Orthorhombic ZrVIr from first principles

The starting structure is a calculated one from the Alexandria database (agm005697404).

Method
We optimised the atoms and lattice with plane-wave r2SCAN in our DFT code, keeping the symmetry. For comparison we relaxed it with PBEsol (our DFT code).

Computing times, on virtual CPUs of a shared AMD EPYC server
Method | k-points | One run
r2SCAN (our DFT code) | 10×10×10 | 84 s on 1 CPU
PBEsol (our DFT code) | 10×10×10 | 49 s on 1 CPU
SCAN (VASP) | 10×10×10 | not given
HSE06 (our DFT code) | 8×8×8 | 91 s on 6 CPUs
PBEsol+DMFT (w2dynamics) | 8×8×8 | not given
One run is the wall time to compute the 6-atom cell from scratch, at fixed geometry with those k-points, plus any analysis of its bands, orbitals and charges, which differs between methods. DMFT's k-points and times are for primitive cells, which can have fewer atoms, and one run covers its bands and all the iterations of its loop.

The plasma energy is the unscreened one, from the bands' slopes on the Fermi surface, which was sampled on a fine grid of its own, and not on the k-mesh. It is not the plasmon's energy, which is shifted by transitions between bands. Among metals that have been measured, Drude fits to optical data mostly come within 10% of such values for simple and noble metals. They are up to about 40% lower for transition metals and their compounds, and lower still for strongly correlated ones. The mean over directions is a root mean square. Spin-orbit coupling can matter with Ir: in tests on metals with 5d elements, it lowered the plasma energy by 5% typically and 17% at most. The resistivity is only the part that phonons cause in a perfect, ordered crystal, by the Boltzmann equation with harmonic phonons and no thermal expansion. In tests, half of 74 compounds measured 1.1 to 2 times r2SCAN's value, or 1.2 to 2.1 times PBEsol's, in part from their defects. A quarter measured more, carbides often several times as much, and a few about a third less than was computed. Spin-orbit coupling is left out, and can matter with Ir: in tests with Ta, W, Re, Ir and Pt, leaving it out put the resistivity 4 to 36% low. The mean over directions is the inverse of the mean conductivity, and is near a polycrystal's value.

Structure
The crystal is orthorhombic (Imma). Its primitive cell in fractional coordinates:
a, b, c = 5.172, 5.172, 5.172 Å; α, β, γ = 122.32°, 116.33°, 91.26°
V 0 0.5 0
V 0 0 0.5
Zr 0.3731 0.6231 0.75
Zr 0.6269 0.3769 0.25
Ir 0.5 0 0.5
Ir 0 0 0

Properties
Formation energy (eV/atom): r2SCAN gives −0.752, PBEsol gives −0.683
Volume per atom (Å³): r2SCAN gives 16.41, PBEsol gives 16.07
Resistivity from phonons at 300 K (mean over directions), in μΩ cm: r2SCAN gives 29.9, PBEsol gives 30.7
Drude plasma energy (mean over directions), in eV: r2SCAN gives 4.03, PBEsol gives 3.97

It has no band gap in r2SCAN, and the states at the Fermi level are mainly V d and Zr d. It has none in HSE06 either. Dynamical mean-field theory (PBEsol+DMFT in w2dynamics; U = 4.9 eV and J = 0.64 eV on V d) describes the paramagnet at 600 K. Such results depend on U and J. The paramagnet is a Fermi liquid. It has a mass enhancement of 1.2 and no large unscreened d moment.

Stability
At 0 K, r2SCAN finds no imaginary vibration in a supercell of 48 atoms.